Al3Ga5C6 (Pm)

This crystal was derived from Al4C3 (R-3m) by replacing 62.5% of the Al by Ga in an ordered pattern.

VASP relaxed the cell in r2SCAN, with PBE PAW potentials (C, Al, Ga_d), a 520 eV cutoff, Gaussian smearing of 0.02 eV. That geometry also served for the hybrid HSE06 (VASP).

Computing times, on virtual CPUs of a shared Intel Xeon server
Method | k-points | One run
r2SCAN (VASP) | 8×5×3 | 4.8 min on 2 CPUs
LAK (VASP) | 8×5×3 | 12 min on 1 CPU
r2SCAN0 (VASP) | 5×3×2 | 3.9 min on 16 CPUs
HSE06 (VASP) | 5×3×2 | 4.6 min on 16 CPUs
One run is the wall time to compute the 14-atom cell from scratch, at fixed geometry with those k-points, plus any analysis of its bands, orbitals and charges, which differs between methods.

The formation energy's elemental references include diamond-cubic C. Optical values are for the mean permittivity over polarisations, from direct transitions, broadened by 0.1 eV or more, and lack excitons, local fields and phonons. They have a k-mesh of their own (12×8×4), which can leave them a few per cent off. For HSE06 they come from the transitions of r2SCAN, all moved by the difference between the direct gaps, which can jump by a few tenths of an eV where that gap changes its k-point or its bands. The onset of absorption is not the band gap. In tests on known crystals, it was typically 23% too low in PBEsol and 8% too low in r2SCAN, but 9% too high with the hybrid HSE06.

Method | Band gap (eV) | Formation energy (eV/atom) | Volume per atom (Å³) | Onset of strong absorption (10 per μm), in eV
r2SCAN | 0.92 | 0.164 | 11.97 | 3.06
HSE06 | 1.55 | n/a | n/a | 3.58

In r2SCAN the gap is indirect; the valence edge is mainly C p; the conduction edge is mainly Ga s. In GPAW, PBEsol gives a formation energy of 0.323 eV/atom (while in VASP it gives 0.278 eV/atom) and a volume per atom of 12.21 Å³ (while in VASP it gives 11.93 Å³). r2SCAN0 typically makes a semiconductor's gap 0.7 eV too wide. The hybrid r2SCAN0 in the program VASP disagrees on the band gap, giving 2.39 eV.

At 0 K, the machine-learned potential PET-OMat-S finds no imaginary vibration in a supercell of 28 atoms. In r2SCAN it is unstable against its elements.

The crystal is monoclinic (Pm). Its primitive cell in extended XYZ format, in Å:
14
Lattice="3.3652 0 0 0 -5.8286 0.0003 0 1.9433 -8.5434" pbc="T T T"
C 0 -5.804 -0.034
C 1.683 -2.942 -0.06
C 0 -3.887 -2.947
C 1.683 -0.971 -2.998
C 0 0.001 -5.583
C 1.683 -2.917 -5.566
Al 0 -3.884 -5.208
Al 1.683 -0.974 -5.233
Al 0 -3.896 -0.98
Ga 0 0.007 -3.308
Ga 1.683 -2.921 -3.273
Ga 1.683 -0.957 -1.027
Ga 0 0.006 -7.535
Ga 1.683 -2.917 -7.507